Computed properties of Ba2SnPbOs2O12 (C2)

Ba2SnPbOs2O12 was derived from BaPbOsO6 (P312) by replacing 50% of the Pb by Sn in an ordered pattern. Under r2SCAN, the cell relaxed in another spin state than its last run found. The relaxed state has a net moment of 1.3 μB per cell, against 2.0, and lies 0.098 eV per cell higher. The last r2SCAN run on this cell left a force of 0.29 eV/Å, so it isn't at rest in the electronic state that this run found.

How was it computed?
Structure relaxed by r2SCAN in the program VASP. Relaxed separately: PBEsol (VASP).

Computing times, on virtual CPUs of a shared Intel Xeon server
Method | k-points | One run
r2SCAN (VASP) | 6×6×6 | 12 min on 16 CPUs
PBEsol (VASP) | 6×6×6 | 10 min on 16 CPUs
HSE06 (VASP) | 4×4×4 | 4.3 h on 16 CPUs
One run is the wall time to compute the 18-atom cell from scratch, at fixed geometry with those k-points, plus any analysis of its bands, orbitals and charges, which differs between methods.

r2SCAN often misses the gap of magnetic compounds like this one. The density of states is a broadened average over interpolated bands, and can be 20% or more from the value at the Fermi level itself. The spins were started parallel, and another order may lie lower. A review of the runs doubts the band gap from HSE06 (VASP), as the k-points may have missed a band edge, or a crossing of bands.

Where are the atoms?
The crystal is monoclinic (C2). Its primitive cell in POSCAR format:
Ba2SnPbOs2O12
1.0
-2.7124 -4.698 -0.0609
5.629 -0.0481 5.5728
-2.8561 4.8509 5.5728
O Ba Os Sn Pb
12 2 2 1 1
Direct
0.1343 0.5055 0.1808
0.6399 0.0455 0.6495
0.7124 0.6416 0.0652
0.1733 0.1562 0.5346
0.731 0.3534 0.3452
0.2571 0.8918 0.8174
0.3657 0.3192 0.9945
0.8601 0.8505 0.4545
0.7876 0.4348 0.8584
0.3267 0.9654 0.3438
0.769 0.1548 0.1466
0.2429 0.6826 0.6082
0.984 0.9992 0.0033
0.516 0.4967 0.5008
0.75 0.4065 0.0935
0.25 0.9225 0.5775
0.75 0.0903 0.4097
0.25 0.5835 0.9165

What does the calculation predict?
Property | r2SCAN | PBEsol
Formation energy (eV/atom) | −1.700 | −1.627
Spin moment per atom (μB) | 0.11 | 0.10
Volume per atom (Å³) | 16.36 | 16.14
Density of states within 0.4 eV of E_F (states/eV per atom) | 0.30 | 0.48

It has no band gap in r2SCAN, and the states at the Fermi level are mainly Os d and O p.

What is known of its stability?
At 0 K, the machine-learned potential SevenNet-0 finds a vibration that is very soft or unstable. Its r2SCAN energy of mixing from BaPbOsO6 and BaSnOsO6 in the P312 structure is −12 meV/atom.